Relaxed structures: Sr2AgAl

Films of Sr2AgAl with (010) faces were cut to different thicknesses. Each has the bulk's composition, and bare surfaces. Indices refer to the conventional cell of the ordered crystal (P21/m). The in-plane lattice was held at the bulk's, and all atoms relaxed.

Sr2AgAl (P21/m), relaxed in r2SCAN+SOC (our DFT code):
{"group": "P2_1/m", "cell": {"a": 6.155, "b": 4.747, "c": 9.277, "beta": 103.77}, "sites": [["Ag", "2e", 0.3247, 0.25, 0.7236], ["Al", "2e", 0.1712, 0.75, 0.7741], ["Sr", "2e", 0.2153, 0.75, 0.4238], ["Sr", "2e", 0.2828, 0.25, 0.0684]]}

Sr2AgAl (P21/m), relaxed in LDA (SIESTA):
{"group": "P2_1/m", "cell": {"a": 6.064, "b": 4.596, "c": 8.937, "beta": 106.16}, "sites": [["Ag", "2e", 0.3298, 0.25, 0.721], ["Al", "2e", 0.1624, 0.75, 0.7772], ["Sr", "2e", 0.2216, 0.75, 0.4269], ["Sr", "2e", 0.2856, 0.25, 0.0725]]}

The (010) surface of Sr2AgAl (P21/m), 4.7 Å film, relaxed in r2SCAN (our DFT code):
8
Lattice="9.2787 0.1169 0 -1.541 5.961 0 0 0 15.3285" pbc="T T F"
Sr 0.18 1.718 6.435
Sr 4.094 4.805 6.433
Ag 6.07 2.195 6.735
Al 0.718 5.073 6.656
Ag 1.668 3.883 8.593
Al 7.019 1.005 8.672
Sr 3.643 1.273 8.896
Sr 7.557 4.36 8.894

The (010) surface of Sr2AgAl (P21/m), 4.7 Å film, relaxed in PBEsol (our DFT code):
8
Lattice="9.144 -0.0001 0 -1.5933 5.9275 0 0 0 15.3285" pbc="T T F"
Sr 0.138 1.723 6.45
Sr 3.976 4.707 6.447
Al 0.612 5.066 6.643
Ag 5.94 2.11 6.786
Ag 1.61 3.817 8.542
Al 6.939 0.861 8.686
Sr 3.574 1.221 8.881
Sr 7.412 4.204 8.879

The (010) surface of Sr2AgAl (P21/m), 4.7 Å film, relaxed in r2SCAN+SOC (our DFT code):
8
Lattice="9.2758 0.116 0 -1.541 5.9594 0 0 0 15.3285" pbc="T T F"
Sr 0.179 1.719 6.433
Sr 4.094 4.802 6.433
Ag 6.069 2.192 6.739
Al 0.718 5.074 6.654
Ag 1.665 3.883 8.589
Al 7.017 1.001 8.675
Sr 3.641 1.274 8.896
Sr 7.556 4.356 8.895

The (010) surface of Sr2AgAl (P21/m), 4.7 Å film, relaxed in LDA (SIESTA):
8
Lattice="8.9399 -0.1 0 -1.6225 5.8453 0 0 0 15.3285" pbc="T T F"
Sr 0.108 1.689 6.501
Sr 3.885 4.54 6.491
Al 0.559 4.996 6.534
Ag 5.804 1.954 6.831
Ag 1.513 3.791 8.497
Al 6.759 0.75 8.794
Sr 3.433 1.205 8.838
Sr 7.21 4.056 8.827

The (010) surface of Sr2AgAl (P21/m), 7.0 Å film, relaxed in r2SCAN (our DFT code):
12
Lattice="9.2787 0.1169 0 -1.541 5.961 0 0 0 17.657" pbc="T T F"
Sr 4.116 4.814 6.433
Sr 0.189 1.674 6.47
Ag 6.162 2.117 6.671
Al 0.776 5.019 6.733
Al 7.021 0.94 8.828
Sr 3.678 1.411 8.828
Ag 1.615 3.914 8.828
Sr 7.483 4.268 8.828
Al 0.776 5.019 10.924
Ag 6.162 2.117 10.986
Sr 0.189 1.674 11.187
Sr 4.116 4.814 11.224

The (010) surface of Sr2AgAl (P21/m), 7.0 Å film, relaxed in PBEsol (our DFT code):
12
Lattice="9.144 -0.0001 0 -1.5933 5.9275 0 0 0 17.657" pbc="T T F"
Sr 0.175 1.672 6.546
Sr 3.99 4.695 6.491
Ag 6.034 2.021 6.696
Al 0.677 5.001 6.769
Al 6.936 0.823 8.828
Sr 3.638 1.353 8.828
Ag 1.574 3.836 8.828
Sr 7.304 4.129 8.828
Al 0.677 5.001 10.888
Ag 6.034 2.021 10.961
Sr 0.175 1.672 11.111
Sr 3.99 4.695 11.165

The (010) surface of Sr2AgAl (P21/m), 7.0 Å film, relaxed in r2SCAN+SOC (our DFT code):
12
Lattice="9.2758 0.116 0 -1.541 5.9594 0 0 0 17.657" pbc="T T F"
Sr 4.116 4.813 6.431
Sr 0.188 1.673 6.469
Ag 6.159 2.116 6.674
Al 0.776 5.017 6.732
Al 7.02 0.938 8.828
Sr 3.676 1.411 8.828
Ag 1.614 3.914 8.828
Sr 7.48 4.267 8.828
Al 0.776 5.017 10.925
Ag 6.159 2.116 10.983
Sr 0.188 1.673 11.188
Sr 4.116 4.813 11.226

The (010) surface of Sr2AgAl (P21/m), 7.0 Å film, relaxed in LDA (SIESTA):
12
Lattice="8.9399 -0.1 0 -1.6225 5.8453 0 0 0 17.657" pbc="T T F"
Sr 3.875 4.542 6.532
Sr 0.152 1.645 6.616
Ag 5.861 1.918 6.718
Al 0.599 4.933 6.744
Al 6.774 0.706 8.828
Sr 3.531 1.303 8.828
Ag 1.507 3.785 8.828
Sr 7.096 3.978 8.828
Ag 5.861 1.918 10.939
Al 0.599 4.933 10.913
Sr 0.152 1.645 11.041
Sr 3.875 4.542 11.125

The (010) surface of Sr2AgAl (P21/m), 9.3 Å film, relaxed in r2SCAN+SOC (our DFT code):
16
Lattice="9.2758 0.116 0 -1.541 5.9594 0 0 0 19.9854" pbc="T T F"
Sr 0.182 1.686 6.442
Sr 4.077 4.857 6.428
Ag 6.123 2.205 6.704
Al 0.757 4.99 6.68
Al 6.975 1.011 8.826
Sr 3.618 1.379 8.823
Ag 1.566 4.018 8.884
Sr 7.5 4.351 8.852
Sr 0.234 1.724 11.133
Ag 6.168 2.058 11.101
Sr 4.117 4.697 11.162
Al 0.76 5.064 11.159
Al 6.978 1.085 13.305
Ag 1.611 3.871 13.281
Sr 7.553 4.389 13.543
Sr 3.657 1.218 13.557

The (010) surface of Sr2AgAl (P21/m), 9.3 Å film, relaxed in LDA (SIESTA):
16
Lattice="8.9399 -0.1 0 -1.6225 5.8453 0 0 0 19.9854" pbc="T T F"
Sr 0.113 1.703 6.603
Sr 3.812 4.601 6.579
Al 0.54 4.956 6.68
Ag 5.811 2.014 6.811
Ag 1.431 3.873 8.837
Al 6.715 0.811 8.888
Sr 3.455 1.286 8.874
Sr 7.106 4.079 8.907
Sr 0.211 1.667 11.078
Ag 5.886 1.872 11.148
Sr 3.862 4.46 11.112
Al 0.602 4.934 11.098
Ag 1.506 3.731 13.175
Al 6.777 0.789 13.305
Sr 3.505 1.144 13.407
Sr 7.204 4.042 13.382

The (010) surface of Sr2AgAl (P21/m), 11.6 Å film, relaxed in r2SCAN (our DFT code):
20
Lattice="9.2787 0.1169 0 -1.541 5.961 0 0 0 22.3139" pbc="T T F"
Sr 0.191 1.677 6.481
Sr 4.087 4.855 6.459
Al 0.77 4.981 6.702
Ag 6.122 2.216 6.762
Sr 3.631 1.35 8.831
Al 7.012 0.99 8.863
Ag 1.588 3.962 8.874
Sr 7.521 4.338 8.866
Sr 0.254 1.657 11.157
Ag 6.205 1.998 11.157
Sr 4.131 4.707 11.157
Al 0.803 4.995 11.157
Ag 1.588 3.962 13.44
Sr 7.521 4.338 13.448
Al 7.012 0.99 13.451
Sr 3.631 1.35 13.483
Ag 6.122 2.216 15.552
Al 0.77 4.981 15.612
Sr 0.191 1.677 15.833
Sr 4.087 4.855 15.855

The (010) surface of Sr2AgAl (P21/m), 11.6 Å film, relaxed in PBEsol (our DFT code):
20
Lattice="9.144 -0.0001 0 -1.5933 5.9275 0 0 0 22.3139" pbc="T T F"
Sr 0.168 1.674 6.584
Sr 3.974 4.725 6.564
Ag 6.002 2.1 6.814
Al 0.673 4.967 6.759
Al 6.918 0.883 8.897
Sr 3.581 1.296 8.885
Ag 1.529 3.891 8.897
Sr 7.347 4.2 8.917
Sr 0.244 1.652 11.157
Ag 6.07 1.938 11.157
Sr 4 4.606 11.157
Al 0.71 4.961 11.157
Al 6.918 0.883 13.417
Sr 3.581 1.296 13.429
Ag 1.529 3.891 13.417
Sr 7.347 4.2 13.397
Ag 6.002 2.1 15.5
Al 0.673 4.967 15.555
Sr 0.168 1.674 15.73
Sr 3.974 4.725 15.75

The (010) surface of Sr2AgAl (P21/m), 11.6 Å film, relaxed in r2SCAN+SOC (our DFT code):
20
Lattice="9.2758 0.116 0 -1.541 5.9594 0 0 0 22.3139" pbc="T T F"
Sr 0.189 1.677 6.479
Sr 4.086 4.852 6.458
Al 0.768 4.981 6.701
Ag 6.119 2.212 6.763
Sr 3.629 1.35 8.832
Al 7.009 0.99 8.863
Ag 1.587 3.963 8.872
Sr 7.518 4.336 8.866
Sr 0.254 1.656 11.157
Ag 6.204 1.997 11.157
Sr 4.132 4.705 11.157
Al 0.805 4.991 11.157
Ag 1.587 3.963 13.442
Sr 7.518 4.336 13.448
Al 7.009 0.99 13.451
Sr 3.629 1.35 13.482
Ag 6.119 2.212 15.551
Al 0.768 4.981 15.613
Sr 0.189 1.677 15.835
Sr 4.086 4.852 15.856

The (010) surface of Sr2AgAl (P21/m), 11.6 Å film, relaxed in LDA (SIESTA):
20
Lattice="8.9399 -0.1 0 -1.6225 5.8453 0 0 0 22.3139" pbc="T T F"
Sr 3.845 4.566 6.638
Sr 0.145 1.664 6.662
Al 0.575 4.925 6.731
Ag 5.832 1.983 6.863
Al 6.766 0.773 8.927
Sr 3.482 1.249 8.916
Ag 1.455 3.826 8.875
Sr 7.137 4.043 8.948
Sr 0.242 1.621 11.157
Ag 5.908 1.842 11.157
Sr 3.87 4.453 11.157
Al 0.657 4.857 11.157
Al 6.766 0.773 13.387
Sr 3.482 1.249 13.398
Ag 1.455 3.826 13.438
Sr 7.137 4.043 13.366
Ag 5.832 1.983 15.451
Al 0.575 4.925 15.583
Sr 0.145 1.664 15.652
Sr 3.845 4.566 15.676
